Cd6SSe2Te3 (Pm)

Cd6SSe2Te3 was built from Zn6SSe2Te3 (Pm; itself made from ZnSe by substitution) by replacing Zn by Cd.

PBEsol: plane-wave DFT (VASP), gave the structure
HSE06@PBE: hybrid DFT (GPAW), at the PBEsol geometry
PET-OMAD-S: machine-learned potential, relaxed for itself

Computing times, on virtual CPUs of a shared Intel Xeon server
Method | k-points | One run
PBEsol (VASP) | 4×7×3 | not given
r2SCAN (VASP) | 4×7×3 | not given
HSE06@PBE (GPAW) | 2×4×2 | 3.9 min on 4 CPUs
PET-OMAD-S | n/a | under 1 s on 1 CPU
One run is the wall time to compute the 12-atom cell from scratch, at fixed geometry with those k-points, plus any analysis of its bands, orbitals and charges, which differs between methods.

Spin-orbit coupling is left out of the properties listed below, though the crystal holds Te. The formation energy's elemental references include the S8 molecule.

The crystal is monoclinic, Pm (No. 6), with a = 7.639 Å, b = 4.424 Å, c = 10.806 Å, β = 90.3°. Its sites are S 1b (0.829, 1/2, 0.9119); Cd 1a (0.976, 0, 0.9801), 1b (0.525, 1/2, 0.0102), 1a (0.346, 0, 0.6670), 1b (0.178, 1/2, 0.3208), 1b (0.821, 1/2, 0.6759), 1a (0.658, 0, 0.3454); Se 1a (0.671, 0, 0.5896), 1b (0.510, 1/2, 0.2564); Te 1a (0.336, 0, 0.9242), 1b (0.162, 1/2, 0.5801), 1a (0.990, 0, 0.2385).

Property | Method and value
Band gap (eV) | PBEsol gives 0.37, HSE06@PBE gives 1.18
Formation energy (eV/atom) | PBEsol gives −0.461, PET-OMAD-S gives −0.466
Volume per atom (Å³) | PBEsol gives 30.44, PET-OMAD-S gives 30.38
Bulk modulus (GPa) | PET-OMAD-S gives 46
Harmonic-mean electron mass (m_e) | PBEsol gives 0.051
Harmonic-mean hole mass (m_e) | PBEsol gives 0.13

In PBEsol the gap is direct; the valence edge is mainly Te p; the conduction edge is mainly Cd s and Te s.

At 0 K, PET-OMAD-S finds no imaginary vibration in a supercell of 24 atoms.